Relaxed structures: AuCu3In

In AuCu3In, one In atom in 6 was replaced by Ag or Pb. All runs used one cell of 30 atoms, in which the atoms and the lattice relaxed.

AuCu3In (C2/c), relaxed in r2SCAN:
{"group": "C2/c", "cell": {"a": 6.924, "b": 12.748, "c": 4.122, "beta": 126.35}, "sites": [["Au", "4e", 0, 0.141, 0.75], ["Cu", "4d", 0.25, 0.25, 0.5], ["Cu", "8f", 0.2335, 0.0534, 0.4832], ["In", "4e", 0, 0.3651, 0.75]]}

AuCu3In (C2/c), relaxed in PBEsol:
{"group": "C2/c", "cell": {"a": 6.885, "b": 12.68, "c": 4.092, "beta": 126.28}, "sites": [["Au", "4e", 0, 0.142, 0.25], ["Cu", "4c", 0.25, 0.25, 0], ["Cu", "8f", 0.2321, 0.0534, 0.9818], ["In", "4e", 0, 0.3658, 0.25]]}

Ag substituting for In in AuCu3In (C2/c), 1 in 6, relaxed in r2SCAN:
30
Lattice="1.2354 -5.5466 -3.9211 -6.6897 2.7733 0.0475 2.4757 5.5586 -7.8577" pbc="T T T"
Cu 0.362 1.42 -11.723
Cu 2.743 1.318 -10.994
Au -1.57 2.784 -10.208
Au 1.064 0.027 -9.384
Ag 1.164 2.784 -9.347
Cu -3.26 1.525 -8.583
Cu -3.263 4.131 -8.585
Cu -0.855 4.148 -7.86
Cu -0.857 1.409 -7.847
Cu 1.514 -1.257 -7.077
Cu 1.514 1.335 -7.089
Cu 1.514 4.251 -7.092
In -2.898 0.005 -6.308
Au -2.799 2.796 -6.287
In -2.881 5.568 -6.295
Au -0.18 0.005 -5.452
In -0.087 -2.781 -5.418
In -0.084 2.791 -5.426
Cu -4.499 -1.515 -4.652
Cu -4.498 1.486 -4.656
Cu -4.498 4.071 -4.657
Cu -2.108 -1.399 -3.877
Cu -2.107 1.397 -3.912
Cu -2.112 4.159 -3.897
Cu 0.269 -1.325 -3.139
Cu 0.276 1.267 -3.148
In -4.112 -0.012 -2.388
Au -4.04 2.761 -2.348
Au -1.415 -0.017 -1.517
Cu -5.738 1.425 -0.731

Ag substituting for In in AuCu3In (C2/c), 1 in 6, relaxed in PBEsol:
30
Lattice="1.2271 -5.514 -3.8947 -6.6513 2.757 0.0451 2.4589 5.5257 -7.8044" pbc="T T T"
Cu 0.358 1.414 -11.645
Cu 2.726 1.307 -10.92
Au -1.55 2.768 -10.136
Au 1.046 0.03 -9.325
Ag 1.156 2.768 -9.284
Cu -3.244 1.525 -8.528
Cu -3.25 4.104 -8.529
Cu -0.874 -1.376 -7.766
Cu -0.854 1.406 -7.796
Cu -0.852 4.121 -7.807
Cu 1.506 -1.229 -7.029
Cu 1.5 1.336 -7.041
Cu 1.504 4.229 -7.043
In -2.893 0.005 -6.27
In -2.872 5.534 -6.255
Au -2.775 2.779 -6.243
In -0.076 -2.768 -5.39
Au -0.194 0.005 -5.419
In -0.081 2.777 -5.376
Cu -4.475 -1.515 -4.621
Cu -4.475 1.484 -4.626
Cu -4.474 4.04 -4.629
Cu -2.097 -1.396 -3.851
Cu -2.096 1.386 -3.887
Cu 0.265 -1.326 -3.12
Cu 0.276 1.239 -3.126
In -4.094 -0.011 -2.376
Au -4.008 2.745 -2.33
Au -1.417 -0.02 -1.509
Cu -5.707 1.42 -0.729

Pb substituting for In in AuCu3In (C2/c), 1 in 6, relaxed in r2SCAN:
30
Lattice="1.2334 -5.6691 -3.9147 -6.7314 2.8346 0.0308 2.4567 5.6449 -7.7976" pbc="T T T"
Cu 2.736 1.226 -10.927
Au -1.607 2.812 -10.157
Au 0.989 -0.129 -9.323
Pb 1.175 2.812 -9.28
Cu -3.308 1.441 -8.552
Cu -3.29 4.002 -8.537
Cu -0.917 1.302 -7.8
Cu -0.921 4.281 -7.785
Cu -0.919 7.013 -7.792
Cu 1.488 -1.462 -7.04
Cu 1.526 1.118 -7.038
Cu 1.51 4.399 -7.036
In -2.926 -0.01 -6.287
In -2.972 5.635 -6.332
Au -2.821 2.791 -6.239
In -0.068 2.773 -5.485
Au -0.201 -0.01 -5.428
In -0.125 -2.793 -5.305
Cu -4.538 -1.461 -4.649
Cu -4.539 1.516 -4.638
Cu -4.536 4.133 -4.647
Cu -2.147 -1.322 -3.895
Cu -2.142 1.445 -3.887
Cu -2.141 4.204 -3.889
Cu 0.291 -1.138 -3.119
Cu 0.259 1.442 -3.139
In -4.223 0.014 -2.361
Au -4.046 2.858 -2.351
Au -1.459 0.109 -1.554
Cu -5.748 1.647 -0.736

Pb substituting for In in AuCu3In (C2/c), 1 in 6, relaxed in PBEsol:
30
Lattice="1.224 -5.6365 -3.885 -6.6937 2.8182 0.0264 2.4381 5.6125 -7.7386" pbc="T T T"
Cu 2.713 1.218 -10.846
Au -1.595 2.796 -10.08
Au 0.968 -0.119 -9.26
Pb 1.169 2.796 -9.209
Cu -3.296 1.446 -8.489
Cu -3.277 3.985 -8.476
Cu -0.915 1.313 -7.743
Cu -0.919 4.248 -7.73
Cu -0.918 6.981 -7.733
Cu 1.475 -1.439 -6.988
Cu 1.511 1.115 -6.985
Cu 1.496 4.374 -6.982
In -2.965 5.604 -6.284
In -2.921 -0.01 -6.244
Au -2.799 2.779 -6.192
Au -0.217 -0.01 -5.392
In -0.065 2.761 -5.437
In -0.118 -2.781 -5.268
Cu -4.515 -1.466 -4.619
Cu -4.516 1.516 -4.609
Cu -4.515 4.101 -4.614
Cu -2.137 -1.333 -3.866
Cu -2.132 1.431 -3.86
Cu -2.132 4.186 -3.86
Cu 0.286 -1.135 -3.097
Cu 0.255 1.419 -3.115
In -4.205 0.012 -2.352
Au -4.015 2.838 -2.332
Au -1.463 0.099 -1.543
Cu -5.716 1.631 -0.734
